Relaxed structures: ZrTiCu2

In ZrTiCu2, one Cu atom in 12 (site 1 of 3) was replaced by Li, Co or Ag. All runs used one cell of 24 atoms, in which the atoms and the lattice relaxed.

Li substituting for Cu (site 1 of 3) in ZrTiCu2 (Cm), 1 in 12, relaxed in PBEsol:
24
Lattice="-5.1805 0 -5.0775 -3.9885 4.1421 4.7916 3.9885 4.1421 -4.7916" pbc="T T T"
Cu 0.212 4.142 -7.732
Ti 0.462 4.142 -5.092
Ti -2.604 4.142 -4.832
Ti 3.53 4.142 -4.573
Cu -3.944 2.076 -4.374
Cu -3.944 6.208 -4.374
Cu -0.964 2.056 -4.281
Cu -0.964 6.228 -4.281
Cu -4.419 4.142 -2.866
Cu -0.668 4.142 -2.873
Cu 1.772 4.142 -2.639
Zr -5.529 1.79 -2.129
Zr -5.529 6.494 -2.129
Zr -2.488 2.466 -2.019
Zr -2.488 5.819 -2.019
Zr 0.577 1.822 -1.912
Zr 0.577 6.463 -1.912
Ti -6.624 4.142 -0.44
Ti -0.487 4.142 -0.177
Ti -3.573 4.142 0.078
Cu -1.923 2.03 0.593
Cu -1.923 6.254 0.593
Cu -1.705 4.142 2.012
Li -5.414 4.142 2.129

Co substituting for Cu (site 1 of 3) in ZrTiCu2 (Cm), 1 in 12, relaxed in PBEsol:
24
Lattice="-5.2189 0 -5.0056 -4.0784 4.0798 4.7751 4.0784 4.0798 -4.7751" pbc="T T T"
Cu 0.274 4.08 -7.678
Ti 0.458 4.08 -5.004
Ti -2.64 4.08 -4.721
Ti 3.492 4.08 -4.66
Cu -0.955 2.043 -4.265
Cu -4.077 2.051 -4.325
Cu -4.077 6.108 -4.325
Cu -0.955 6.117 -4.265
Cu -6.85 4.08 -2.949
Cu -4.371 4.08 -2.751
Cu -0.741 4.08 -2.783
Cu 1.744 4.08 -2.616
Zr -5.619 1.739 -2.097
Zr -5.619 6.42 -2.097
Zr 0.57 1.706 -1.957
Zr -2.473 2.212 -2.012
Zr -2.473 5.948 -2.012
Zr 0.57 6.453 -1.957
Ti -6.636 4.08 -0.258
Ti -0.455 4.08 -0.164
Ti -3.622 4.08 0.114
Cu -1.93 2.048 0.62
Cu -1.93 6.112 0.62
Co -5.262 4.08 2.023

Ag substituting for Cu (site 1 of 3) in ZrTiCu2 (Cm), 1 in 12, relaxed in PBEsol:
24
Lattice="-5.2718 0 -5.0516 -4.0694 4.1323 4.7674 4.0694 4.1323 -4.7674" pbc="T T T"
Cu 0.164 4.132 -7.7
Ti 0.484 4.132 -5.07
Ti -2.678 4.132 -4.809
Ti 3.585 4.132 -4.541
Cu -4.074 2.086 -4.353
Cu -4.074 6.178 -4.353
Cu -0.931 2.084 -4.283
Cu -0.931 6.181 -4.283
Cu -6.978 4.132 -3.026
Cu -4.499 4.132 -2.837
Cu -0.673 4.132 -2.847
Cu 1.8 4.132 -2.634
Zr -5.637 1.797 -2.114
Zr -5.637 6.468 -2.114
Zr -2.543 2.463 -2.031
Zr -2.543 5.802 -2.031
Zr 0.621 1.827 -1.906
Zr 0.621 6.437 -1.906
Ti -6.745 4.132 -0.4
Ti -0.523 4.132 -0.177
Ti -3.628 4.132 0.075
Cu -1.947 2.037 0.592
Cu -1.947 6.228 0.592
Ag -5.455 4.132 2.141
